Relaxed structures: PrRu2Ge2

One point defect at a time was put into PrRu2Ge2: Ge vacancy; Ru vacancy; Pr vacancy. The perfect cell has 25 atoms. Its lattice was held, and the atoms relaxed.

PrRu2Ge2 (I4/mmm), spin-polarized, relaxed in PBEsol:
{"group": "I4/mmm", "cell": {"a": 4.228, "c": 9.895}, "sites": [["Ge", "4e", 0, 0, 0.3694], ["Pr", "2a", 0, 0, 0], ["Ru", "4d", 0, 0.5, 0.25]]}

PrRu2Ge2 (I4/mmm), spin-polarized, relaxed in r2SCAN:
{"group": "I4/mmm", "cell": {"a": 4.285, "c": 10.003}, "sites": [["Ge", "4e", 0, 0, 0.3649], ["Pr", "2a", 0, 0, 0], ["Ru", "4d", 0, 0.5, 0.25]]}

A neutral Ru vacancy in PrRu2Ge2 (I4/mmm), 25-atom cell, spin-polarized, relaxed in PBEsol:
{"group": "I-4", "cell": {"a": 9.454, "c": 9.895}, "sites": [["Ge", "4e", 0, 0, 0.1312], ["Ge", "8g", 0.0924, 0.683, 0.6472], ["Ge", "8g", 0.0962, 0.6967, 0.376], ["Pr", "2b", 0, 0, 0.5], ["Pr", "8g", 0.1016, 0.7017, 0], ["Ru", "2c", 0, 0.5, 0.25], ["Ru", "8g", 0.1033, 0.1944, 0.7466], ["Ru", "8g", 0.1043, 0.2012, 0.252]]}

A neutral Pr vacancy in PrRu2Ge2 (I4/mmm), 25-atom cell, spin-polarized, relaxed in PBEsol:
{"group": "I4/m", "cell": {"a": 9.454, "c": 9.895}, "sites": [["Ge", "4e", 0, 0, 0.3706], ["Ge", "16i", 0.0985, 0.7034, 0.1316], ["Pr", "8h", 0.0997, 0.6983, 0.5], ["Ru", "4d", 0, 0.5, 0.25], ["Ru", "16i", 0.1, 0.2002, 0.2552]]}
